Relaxed structures: InGaAl2N4

Hydrostatic pressure was applied to InGaAl2N4. The atoms and the lattice relaxed at each pressure.

InGaAl2N4 (P-42m), at 2.5 GPa, relaxed in PBE (Quantum ESPRESSO):
{"group": "P-42m", "cell": {"a": 4.576, "c": 4.57}, "sites": [["Al", "2f", 0, 0.5, 0.5], ["Ga", "1a", 0, 0, 0], ["In", "1d", 0.5, 0.5, 0], ["N", "4n", 0.2366, 0.2366, 0.7243]]}

InGaAl2N4 (P-42m), at 5 GPa, relaxed in PBE (Quantum ESPRESSO):
{"group": "P-42m", "cell": {"a": 4.556, "c": 4.548}, "sites": [["Al", "2f", 0, 0.5, 0.5], ["Ga", "1a", 0, 0, 0], ["In", "1d", 0.5, 0.5, 0], ["N", "4n", 0.2364, 0.2364, 0.7242]]}

InGaAl2N4 (P-42m), at 7.5 GPa, relaxed in PBE (Quantum ESPRESSO):
{"group": "P-42m", "cell": {"a": 4.537, "c": 4.528}, "sites": [["Al", "2f", 0, 0.5, 0.5], ["Ga", "1a", 0, 0, 0], ["In", "1d", 0.5, 0.5, 0], ["N", "4n", 0.2363, 0.2363, 0.7241]]}
